Relaxed structures: Zr5CuSb3

In Zr5CuSb3, one Zr atom in 20 (8-fold site) was replaced by Na or Hf. All runs used one cell of 36 atoms, in which the atoms and the lattice relaxed.

Na substituting for Zr (8-fold site) in Zr5CuSb3 (P63/mcm), 1 in 20, relaxed in r2SCAN:
{"group": "P312", "cell": {"a": 8.612, "c": 11.686}, "sites": [["Cu", "1a", 0, 0, 0], ["Cu", "1b", 0, 0, 0.5], ["Cu", "2g", 0, 0, 0.2504], ["Na", "1c", "1/3", "2/3", 0], ["Sb", "6l", 0, 0.3863, 0.873], ["Sb", "6l", 0.0001, 0.3856, 0.3762], ["Zr", "1d", "1/3", "2/3", 0.5], ["Zr", "1e", "2/3", "1/3", 0], ["Zr", "1f", "2/3", "1/3", 0.5], ["Zr", "2h", "1/3", "2/3", 0.252], ["Zr", "2i", "2/3", "1/3", 0.2506], ["Zr", "6l", 0.2615, 0.002, 0.1282], ["Zr", "6l", 0.2629, 0.0003, 0.6252]]}

Na substituting for Zr (8-fold site) in Zr5CuSb3 (P63/mcm), 1 in 20, relaxed in PBEsol:
{"group": "P312", "cell": {"a": 8.529, "c": 11.562}, "sites": [["Cu", "1a", 0, 0, 0], ["Cu", "1b", 0, 0, 0.5], ["Cu", "2g", 0, 0, 0.2507], ["Na", "1c", "1/3", "2/3", 0], ["Sb", "6l", 0.0003, 0.3854, 0.3761], ["Sb", "6l", 0.3862, 0.0003, 0.8731], ["Zr", "1d", "1/3", "2/3", 0.5], ["Zr", "1e", "2/3", "1/3", 0], ["Zr", "1f", "2/3", "1/3", 0.5], ["Zr", "2h", "1/3", "2/3", 0.2516], ["Zr", "2i", "2/3", "1/3", 0.2507], ["Zr", "6l", 0.2628, 0.0021, 0.1278], ["Zr", "6l", 0.2642, 0.0003, 0.6252]]}

Na substituting for Zr (8-fold site) in Zr5CuSb3 (P63/mcm), 1 in 20, relaxed in HSE06:
{"group": "P312", "cell": {"a": 8.577, "c": 11.642}, "sites": [["Cu", "1a", 0, 0, 0], ["Cu", "1b", 0, 0, 0.5], ["Cu", "2g", 0, 0, 0.25], ["Na", "1c", "1/3", "2/3", 0], ["Sb", "6l", 0.0001, 0.3846, 0.3763], ["Sb", "6l", 0.3856, 0.0006, 0.8728], ["Zr", "1d", "1/3", "2/3", 0.5], ["Zr", "1e", "2/3", "1/3", 0], ["Zr", "1f", "2/3", "1/3", 0.5], ["Zr", "2h", "1/3", "2/3", 0.2517], ["Zr", "2i", "2/3", "1/3", 0.2506], ["Zr", "6l", 0.2641, 0.0017, 0.1285], ["Zr", "6l", 0.2653, 0.0003, 0.6254]]}

Hf substituting for Zr (8-fold site) in Zr5CuSb3 (P63/mcm), 1 in 20, relaxed in r2SCAN:
{"group": "P312", "cell": {"a": 8.61, "c": 11.628}, "sites": [["Cu", "1a", 0, 0, 0], ["Cu", "1b", 0, 0, 0.5], ["Cu", "2g", 0, 0, 0.2498], ["Hf", "1c", "1/3", "2/3", 0], ["Sb", "6l", 0.0001, 0.3857, 0.375], ["Sb", "6l", 0.0006, 0.3862, 0.8755], ["Zr", "1d", "1/3", "2/3", 0.5], ["Zr", "1e", "2/3", "1/3", 0], ["Zr", "1f", "2/3", "1/3", 0.5], ["Zr", "2h", "1/3", "2/3", 0.2494], ["Zr", "2i", "2/3", "1/3", 0.2499], ["Zr", "6l", 0.0002, 0.2629, 0.1249], ["Zr", "6l", 0.2627, 0, 0.6253]]}

Hf substituting for Zr (8-fold site) in Zr5CuSb3 (P63/mcm), 1 in 20, relaxed in PBEsol:
{"group": "P312", "cell": {"a": 8.524, "c": 11.518}, "sites": [["Cu", "1a", 0, 0, 0], ["Cu", "1b", 0, 0, 0.5], ["Cu", "2g", 0, 0, 0.2498], ["Hf", "1c", "1/3", "2/3", 0], ["Sb", "6l", 0, 0.3854, 0.375], ["Sb", "6l", 0.0003, 0.3857, 0.8753], ["Zr", "1d", "1/3", "2/3", 0.5], ["Zr", "1e", "2/3", "1/3", 0], ["Zr", "1f", "2/3", "1/3", 0.5], ["Zr", "2h", "1/3", "2/3", 0.2495], ["Zr", "2i", "2/3", "1/3", 0.25], ["Zr", "6l", 0.0003, 0.2643, 0.1249], ["Zr", "6l", 0.264, 0, 0.6252]]}

Hf substituting for Zr (8-fold site) in Zr5CuSb3 (P63/mcm), 1 in 20, relaxed in HSE06:
{"group": "P312", "cell": {"a": 8.575, "c": 11.591}, "sites": [["Cu", "1a", 0, 0, 0], ["Cu", "1b", 0, 0, 0.5], ["Cu", "2g", 0, 0, 0.2499], ["Hf", "1c", "1/3", "2/3", 0], ["Sb", "6l", 0, 0.3847, 0.3751], ["Sb", "6l", 0.0003, 0.385, 0.8753], ["Zr", "1d", "1/3", "2/3", 0.5], ["Zr", "1e", "2/3", "1/3", 0], ["Zr", "1f", "2/3", "1/3", 0.5], ["Zr", "2h", "1/3", "2/3", 0.2496], ["Zr", "2i", "2/3", "1/3", 0.25], ["Zr", "6l", 0.0003, 0.2654, 0.125], ["Zr", "6l", 0.2652, 0, 0.6253]]}
